Relaxed structures: LuNbS4

In LuNbS4, every Nb atom was replaced by V, Sb or Ta. Each began in the structure of LuNbS4, and the atoms and the lattice relaxed within its symmetry.

LuNbS4 (C2/c), relaxed in HSE06:
{"group": "C2/c", "cell": {"a": 7.743, "b": 13.352, "c": 6.08, "beta": 126.92}, "sites": [["Lu", "4e", 0, 0.1282, 0.75], ["Nb", "4e", 0, 0.4137, 0.25], ["S", "8f", 0.127, 0.2919, 0.1149], ["S", "8f", 0.2419, 0.0339, 0.261]]}

LuNbS4 (C2/c), relaxed in B3LYP+SOC:
{"group": "C2/c", "cell": {"a": 7.921, "b": 13.66, "c": 6.166, "beta": 127.56}, "sites": [["Lu", "4e", 0, 0.1248, 0.75], ["Nb", "4e", 0, 0.4108, 0.25], ["S", "8f", 0.1375, 0.2935, 0.1293], ["S", "8f", 0.2428, 0.0345, 0.2634]]}

LuVS4 (C2/c), relaxed in PBEsol:
{"group": "C2/c", "cell": {"a": 7.346, "b": 12.956, "c": 5.772, "beta": 125.11}, "sites": [["Lu", "4e", 0, 0.1282, 0.75], ["S", "8f", 0.1148, 0.2925, 0.1019], ["S", "8f", 0.2474, 0.4649, 0.7335], ["V", "4e", 0, 0.4159, 0.25]]}

LuVS4 (C2/c), relaxed in HSE06:
{"group": "C2/c", "cell": {"a": 7.549, "b": 13.12, "c": 5.857, "beta": 126.22}, "sites": [["Lu", "4e", 0, 0.1253, 0.75], ["S", "8f", 0.1244, 0.2947, 0.1192], ["S", "8f", 0.2436, 0.4651, 0.7285], ["V", "4e", 0, 0.4122, 0.25]]}

LuSbS4 (started in C2/c), relaxed in PBEsol (doubtful: it relaxed to a cell whose proportions differ from the given one's by over 8%):
{"group": "I4_1/a", "origin": 2, "cell": {"a": 6.151, "c": 13.729}, "sites": [["Lu", "4a", 0, 0.25, 0.125], ["S", "16f", 0.1929, 0.4765, 0.2813], ["Sb", "4b", 0, 0.25, 0.625]]}

LuSbS4 (C2/c), relaxed in HSE06:
{"group": "C2/c", "cell": {"a": 8.755, "b": 13.974, "c": 6.193, "beta": 134.96}, "sites": [["Lu", "4e", 0, 0.1251, 0.25], ["S", "8f", 0.1847, 0.2857, 0.6656], ["S", "8f", 0.2307, 0.0356, 0.7955], ["Sb", "4e", 0, 0.3752, 0.75]]}

LuTaS4 (C2/c), relaxed in PBEsol:
{"group": "C2/c", "cell": {"a": 7.626, "b": 13.176, "c": 6.018, "beta": 126.57}, "sites": [["Lu", "4e", 0, 0.1309, 0.75], ["S", "8f", 0.1258, 0.2904, 0.1115], ["S", "8f", 0.2389, 0.0345, 0.2588], ["Ta", "4e", 0, 0.4164, 0.25]]}

LuTaS4 (C2/c), relaxed in B3LYP+SOC:
{"group": "C2/c", "cell": {"a": 7.928, "b": 13.732, "c": 6.141, "beta": 127.44}, "sites": [["Lu", "4e", 0, 0.1254, 0.75], ["S", "8f", 0.1451, 0.2943, 0.14], ["S", "8f", 0.2449, 0.0349, 0.2648], ["Ta", "4e", 0, 0.4114, 0.25]]}

LuVS4 (C2/c), held on the lattice of LuNbS4, relaxed in r2SCAN:
{"group": "C2/c", "cell": {"a": 7.76, "b": 13.335, "c": 6.103, "beta": 127.1}, "sites": [["Lu", "4e", 0, 0.1206, 0.75], ["S", "8f", 0.1337, 0.2965, 0.1322], ["S", "8f", 0.2458, 0.4633, 0.7258], ["V", "4e", 0, 0.4102, 0.25]]}

LuVS4 (C2/c), held on the lattice of LuNbS4, relaxed in PBEsol:
{"group": "C2/c", "cell": {"a": 7.579, "b": 13.148, "c": 6.039, "beta": 126.47}, "sites": [["Lu", "4e", 0, 0.127, 0.75], ["S", "8f", 0.119, 0.2945, 0.1106], ["S", "8f", 0.2447, 0.4659, 0.7315], ["V", "4e", 0, 0.4142, 0.25]]}

LuVS4 (C2/c), held on the lattice of LuNbS4, relaxed in HSE06:
{"group": "C2/c", "cell": {"a": 7.744, "b": 13.351, "c": 6.081, "beta": 126.92}, "sites": [["Lu", "4e", 0, 0.1184, 0.75], ["S", "8f", 0.1333, 0.2981, 0.1343], ["S", "8f", 0.2424, 0.4635, 0.7241], ["V", "4e", 0, 0.4103, 0.25]]}
